Relaxed structures: Au3Cu3Sn2

In Au3Cu3Sn2, every Cu atom was replaced by Pd or Ag. Each began in the structure of Au3Cu3Sn2, and the atoms and the lattice relaxed within its symmetry.

Au3Ag3Sn2 (Pm), held on the lattice of Au3Cu3Sn2, relaxed in PBE (VASP):
{"group": "Pm", "cell": {"a": 5.825, "b": 4.507, "c": 5.825, "beta": 114.01}, "sites": [["Ag", "1a", 0.3176, 0, 0.1415], ["Ag", "1b", 0.1511, 0.5, 0.3129], ["Ag", "1b", 0.6821, 0.5, 0.8616], ["Au", "1a", 0.8318, 0, 0.1786], ["Au", "1a", 0.8461, 0, 0.6849], ["Au", "1b", 0.1726, 0.5, 0.8212], ["Sn", "1a", 0.3404, 0, 0.6481], ["Sn", "1b", 0.6582, 0.5, 0.3513]]}
